Relaxed structures: SrLaAgSTe2

In SrLaAgSTe2, one Te atom in 12 was replaced by As, Sb or Bi. All runs used one cell of 36 atoms, in which the atoms and the lattice relaxed.

SrLaAgSTe2 (Cmcm), relaxed in HSEsol:
{"group": "Cmcm", "cell": {"a": 4.399, "b": 14.418, "c": 10.812}, "sites": [["Ag", "4c", 0, 0.4801, 0.25], ["La", "4a", 0, 0, 0], ["S", "4c", 0, 0.0772, 0.25], ["Sr", "4c", 0, 0.2748, 0.75], ["Te", "8f", 0, 0.3479, 0.0645]]}

As substituting for Te in SrLaAgSTe2 (Cmcm), 1 in 12, relaxed in r2SCAN:
36
Lattice="6.6577 -7.278 0.0261 -6.6577 -7.278 0.0261 0 0.0394 -10.9707" pbc="T T T"
La 0.072 -0.052 -10.957
La -2.292 -7.331 -10.931
La 2.219 -7.235 -10.93
As -4.439 -9.354 -10.307
Te 0.013 -9.461 -10.226
Te 4.425 -9.461 -10.226
Ag -4.439 -7.685 -8.308
Sr 0.046 -3.915 -8.274
S 0.007 -13.417 -8.176
Sr 2.219 -11.289 -8.177
Sr -2.266 -11.193 -8.248
Ag -0.005 -7.523 -8.208
Ag 4.443 -7.523 -8.208
S -2.226 -6.139 -8.202
S 2.219 -6.11 -8.199
Te -4.438 -9.463 -6.16
Te 0.003 -9.452 -6.178
Te 4.435 -9.452 -6.178
La -0.003 -14.527 -5.451
La -2.216 -7.249 -5.477
La 2.219 -7.243 -5.447
Te -4.438 -5.049 -4.752
Te 0.003 -5.044 -4.723
Te 4.435 -5.044 -4.723
S -0.01 -1.115 -2.755
Sr 0.002 -10.548 -2.711
S -2.21 -8.393 -2.729
S 2.219 -8.379 -2.704
Ag -4.439 -6.975 -2.73
Ag -0.01 -6.96 -2.694
Ag 4.449 -6.96 -2.694
Sr -2.222 -3.27 -2.737
Sr 2.219 -3.231 -2.614
Te -4.438 -5.07 -0.69
Te -0.017 -5.065 -0.633
Te 4.455 -5.065 -0.633

As substituting for Te in SrLaAgSTe2 (Cmcm), 1 in 12, relaxed in PBEsol:
36
Lattice="6.5041 -7.1572 0.0118 -6.5041 -7.1572 0.0118 0 0.0177 -10.7989" pbc="T T T"
La -2.239 -7.242 -10.767
La 2.168 -7.122 -10.779
La 0.071 -0.085 -10.779
Te 0.026 -9.364 -10.074
Te 4.31 -9.364 -10.074
As -4.336 -9.264 -10.116
Sr -2.223 -11.026 -8.153
Ag -4.336 -7.555 -8.166
Sr 0.055 -3.869 -8.165
S 0 -13.215 -8.078
Sr 2.168 -11.131 -8.08
Ag -0.001 -7.428 -8.094
Ag 4.337 -7.428 -8.094
S -2.168 -6.058 -8.09
S 2.168 -6.038 -8.083
Te -4.336 -9.356 -6.072
Te -0.001 -9.353 -6.104
Te 4.337 -9.353 -6.104
La -0.005 -14.293 -5.393
La -2.163 -7.136 -5.405
La 2.168 -7.139 -5.379
Te -4.336 -4.931 -4.686
Te 0.009 -4.925 -4.663
Te 4.327 -4.925 -4.663
Sr 0.003 -10.366 -2.68
S -2.16 -8.249 -2.705
S 2.168 -8.235 -2.68
Ag -4.336 -6.854 -2.704
Ag -0.009 -6.841 -2.671
Ag 4.345 -6.841 -2.671
Sr -2.171 -3.209 -2.691
S -0.008 -1.092 -2.717
Sr 2.168 -3.173 -2.571
Te -4.336 -4.954 -0.7
Te -0.03 -4.947 -0.652
Te 4.366 -4.947 -0.652

As substituting for Te in SrLaAgSTe2 (Cmcm), 1 in 12, relaxed in HSE06:
36
Lattice="6.6589 -7.2377 0.0392 -6.6589 -7.2377 0.0392 0 0.059 -10.9522" pbc="T T T"
La -2.283 -7.262 -10.908
La 2.22 -7.183 -10.892
La 0.063 -0.025 -10.948
As -4.439 -9.303 -10.337
Te 0.008 -9.396 -10.206
Te 4.431 -9.396 -10.206
Ag -4.439 -7.676 -8.285
Sr -2.253 -11.124 -8.198
Ag -0.002 -7.477 -8.174
Ag 4.442 -7.477 -8.174
S -2.235 -6.105 -8.179
S 2.22 -6.06 -8.167
Sr 0.033 -3.887 -8.237
S 0.015 -13.343 -8.14
Sr 2.22 -11.218 -8.144
Te -4.439 -9.412 -6.116
Te 0.006 -9.396 -6.141
Te 4.433 -9.396 -6.141
La -2.218 -7.199 -5.457
La -0.001 -14.436 -5.418
La 2.22 -7.19 -5.424
Te -4.439 -5.003 -4.742
Te -0.001 -4.998 -4.717
Te 4.44 -4.998 -4.717
S -0.015 -1.094 -2.754
Sr 0.003 -10.479 -2.683
S -2.205 -8.332 -2.715
S 2.22 -8.319 -2.684
Ag -4.439 -6.919 -2.717
Ag -0.006 -6.895 -2.676
Ag 4.445 -6.895 -2.676
Sr -2.222 -3.242 -2.723
Sr 2.22 -3.202 -2.615
Te -4.439 -5.037 -0.658
Te -0.006 -5.017 -0.593
Te 4.445 -5.017 -0.593

Sb substituting for Te in SrLaAgSTe2 (Cmcm), 1 in 12, spin-polarized, relaxed in r2SCAN:
36
Lattice="6.6894 -7.3006 0.035 -6.6894 -7.3006 0.035 0 0.0524 -10.983" pbc="T T T"
La 2.23 -7.264 -10.923
Sb -4.46 -9.553 -10.341
Te -0.011 -9.456 -10.226
Te 4.47 -9.456 -10.226
Ag -4.46 -7.668 -8.313
S 0.013 -13.449 -8.166
Sr -2.23 -11.279 -8.161
Sr 2.23 -11.295 -8.183
Ag -0.009 -7.546 -8.192
Ag 4.469 -7.546 -8.192
S -2.242 -6.148 -8.201
S 2.23 -6.144 -8.184
Sr 0.001 -3.978 -8.197
Te -4.46 -9.465 -6.159
Te 0.007 -9.469 -6.16
Te 4.453 -9.469 -6.16
La -2.23 -7.265 -5.467
La 0 -14.566 -5.432
La 2.23 -7.266 -5.449
Te -4.46 -5.067 -4.748
Te -0.003 -5.061 -4.732
Te 4.463 -5.061 -4.732
Sr 2.23 -3.231 -2.761
S -0.023 -1.093 -2.763
Sr 0.004 -10.563 -2.689
S -2.207 -8.393 -2.728
S 2.23 -8.398 -2.696
Ag -4.46 -6.994 -2.72
Ag 0.007 -6.971 -2.695
Ag 4.453 -6.971 -2.695
Sr -2.234 -3.263 -2.724
Te -4.46 -5.086 -0.681
Te 0.011 -5.07 -0.63
Te 4.448 -5.07 -0.63
La -6.673 -7.316 0.023
La -2.246 -7.316 0.023

Sb substituting for Te in SrLaAgSTe2 (Cmcm), 1 in 12, spin-polarized, relaxed in PBEsol (doubtful):
36
Lattice="6.5309 -7.1816 0.0288 -6.5309 -7.1816 0.0288 0 0.043 -10.8087" pbc="T T T"
La 2.177 -7.149 -10.76
Sb -4.354 -9.437 -10.141
Te -0.011 -9.359 -10.063
Te 4.365 -9.359 -10.063
Ag -4.354 -7.512 -8.169
Sr 2.177 -11.123 -8.06
Ag -0.006 -7.443 -8.075
Ag 4.36 -7.443 -8.075
S -2.181 -6.056 -8.076
S 2.177 -6.065 -8.061
Sr 0.007 -3.927 -8.072
S 0.004 -13.238 -8.047
Sr -2.184 -11.109 -8.043
Te -4.354 -9.354 -6.088
Te 0.005 -9.361 -6.078
Te 4.349 -9.361 -6.078
La 0 -14.333 -5.358
La -2.177 -7.152 -5.386
La 2.177 -7.155 -5.367
Te -4.354 -4.949 -4.673
Te 0.001 -4.946 -4.652
Te 4.353 -4.946 -4.652
Sr 0.001 -10.388 -2.661
S -2.161 -8.255 -2.689
S 2.177 -8.26 -2.661
Ag -4.354 -6.873 -2.681
Ag 0.002 -6.859 -2.655
Ag 4.352 -6.859 -2.655
Sr -2.178 -3.206 -2.69
Sr 2.177 -3.169 -2.707
S -0.016 -1.073 -2.718
Te -4.354 -4.96 -0.688
Te 0.015 -4.945 -0.646
Te 4.339 -4.945 -0.646
La -6.513 -7.199 0.023
La -2.195 -7.199 0.023

Bi substituting for Te in SrLaAgSTe2 (Cmcm), 1 in 12, spin-polarized, relaxed in r2SCAN:
36
Lattice="6.6936 -7.316 0.0327 -6.6936 -7.316 0.0327 0 0.0488 -10.9874" pbc="T T T"
La 2.231 -7.282 -10.927
Bi -4.462 -9.641 -10.36
Te -0.016 -9.473 -10.233
Te 4.479 -9.473 -10.233
Ag -4.462 -7.648 -8.315
S 0.008 -13.473 -8.17
Sr 2.231 -11.314 -8.193
Ag -0.011 -7.57 -8.196
Ag 4.473 -7.57 -8.196
S -2.24 -6.157 -8.203
S 2.231 -6.17 -8.184
Sr -0.014 -4.011 -8.172
Sr -2.217 -11.327 -8.139
Te -4.462 -9.477 -6.181
Te 0.007 -9.489 -6.159
Te 4.456 -9.489 -6.159
La -2.233 -7.281 -5.469
La 2.231 -7.288 -5.453
La 0.002 -14.597 -5.436
Te -4.462 -5.082 -4.75
Te -0.003 -5.078 -4.739
Te 4.466 -5.078 -4.739
Sr 2.231 -3.237 -2.821
S -0.024 -1.092 -2.765
Sr 0.004 -10.582 -2.69
S -2.207 -8.408 -2.732
S 2.231 -8.416 -2.698
Ag -4.462 -7.009 -2.718
Ag 0.009 -6.988 -2.699
Ag 4.453 -6.988 -2.699
Sr -2.235 -3.266 -2.723
Te -4.462 -5.091 -0.685
Te 0.012 -5.081 -0.638
Te 4.45 -5.081 -0.638
La -6.684 -7.314 0.02
La -2.241 -7.314 0.02

Bi substituting for Te in SrLaAgSTe2 (Cmcm), 1 in 12, spin-polarized, relaxed in PBEsol (doubtful):
36
Lattice="6.5377 -7.1952 0.0285 -6.5377 -7.1952 0.0285 0 0.0424 -10.8132" pbc="T T T"
La 2.179 -7.163 -10.762
Bi -4.358 -9.508 -10.162
Te -0.017 -9.371 -10.067
Te 4.376 -9.371 -10.067
Ag -4.358 -7.491 -8.164
Sr 2.179 -11.136 -8.068
Ag -0.007 -7.461 -8.076
Ag 4.366 -7.461 -8.076
S -2.181 -6.066 -8.076
S 2.179 -6.085 -8.06
S 0.001 -13.261 -8.048
Sr -2.168 -11.153 -8.019
Sr -0.011 -3.957 -8.047
Te -4.358 -9.365 -6.11
Te 0.007 -9.376 -6.075
Te 4.352 -9.376 -6.075
La 0.002 -14.363 -5.358
La -2.181 -7.167 -5.386
La 2.179 -7.172 -5.368
Te -4.358 -4.963 -4.674
Te -0.003 -4.962 -4.657
Te 4.362 -4.962 -4.657
Sr 2.179 -3.173 -2.763
Sr 0.003 -10.404 -2.66
S -2.161 -8.267 -2.69
S 2.179 -8.274 -2.661
Ag -4.358 -6.888 -2.679
Ag 0.006 -6.874 -2.657
Ag 4.353 -6.874 -2.657
Sr -2.182 -3.209 -2.689
S -0.018 -1.071 -2.718
Te -4.358 -4.966 -0.692
Te 0.019 -4.953 -0.652
Te 4.339 -4.953 -0.652
La -6.53 -7.192 0.02
La -2.187 -7.192 0.02

Bi substituting for Te in SrLaAgSTe2 (Cmcm), 1 in 12, spin-polarized, relaxed in HSE06:
36
Lattice="6.667 -7.3228 0.0314 -6.667 -7.3228 0.0314 0 0.047 -10.9635" pbc="T T T"
La 2.222 -7.299 -10.909
Bi -4.445 -9.682 -10.332
Te -0.049 -9.483 -10.228
Te 4.494 -9.483 -10.228
Ag -4.445 -7.676 -8.324
S 0.01 -13.488 -8.151
Sr 2.222 -11.33 -8.172
Ag -0.016 -7.601 -8.179
Ag 4.461 -7.601 -8.179
S -2.232 -6.165 -8.183
S 2.222 -6.201 -8.163
Sr -2.216 -11.364 -8.094
Sr -0.006 -4.041 -8.126
Te -4.445 -9.486 -6.158
Te 0 -9.508 -6.134
Te 4.445 -9.508 -6.134
La -2.23 -7.288 -5.457
La 0.008 -14.611 -5.426
La 2.222 -7.31 -5.441
Te -4.445 -5.075 -4.755
Te 0.001 -5.085 -4.745
Te 4.444 -5.085 -4.745
Sr 2.222 -3.236 -2.822
S -0.014 -1.081 -2.754
Sr -0.005 -10.584 -2.692
S -2.209 -8.404 -2.723
S 2.222 -8.428 -2.691
Ag -4.445 -6.987 -2.711
Ag 0.009 -6.987 -2.699
Ag 4.435 -6.987 -2.699
Sr -2.218 -3.262 -2.723
Te -4.445 -5.058 -0.686
Te 0.023 -5.087 -0.64
Te 4.422 -5.087 -0.64
La -2.242 -7.283 0.021
La 0.019 -14.606 0.052

Bi substituting for Te in SrLaAgSTe2 (Cmcm), 1 in 12, spin-polarized, relaxed in HSEsol:
36
Lattice="6.5732 -7.2266 0.0287 -6.5732 -7.2266 0.0287 0 0.0428 -10.8453" pbc="T T T"
La 2.191 -7.214 -10.796
Bi -4.382 -9.562 -10.215
Te -0.048 -9.384 -10.107
Te 4.43 -9.384 -10.107
Ag -4.382 -7.564 -8.222
S 0.01 -13.314 -8.069
Sr 2.191 -11.182 -8.089
Ag -0.014 -7.498 -8.094
Ag 4.396 -7.498 -8.094
S -2.201 -6.087 -8.098
S 2.191 -6.118 -8.083
Sr -2.184 -11.214 -8.016
Sr -0.007 -3.988 -8.045
Te -4.382 -9.382 -6.106
Te 0.001 -9.401 -6.081
Te 4.381 -9.401 -6.081
La 0.007 -14.421 -5.372
La -2.198 -7.195 -5.401
La 2.191 -7.211 -5.386
Te -4.382 -4.993 -4.697
Te 0 -5.002 -4.685
Te 4.382 -5.002 -4.685
Sr 2.191 -3.196 -2.783
Sr -0.005 -10.447 -2.666
S -2.178 -8.296 -2.694
S 2.191 -8.319 -2.668
Ag -4.382 -6.901 -2.685
Ag 0.01 -6.9 -2.673
Ag 4.373 -6.9 -2.673
Sr -2.186 -3.221 -2.694
S -0.014 -1.069 -2.723
Te -4.382 -4.979 -0.69
Te 0.026 -5.003 -0.645
Te 4.357 -5.003 -0.645
La 0.019 -14.42 0.047
La -2.21 -7.194 0.018
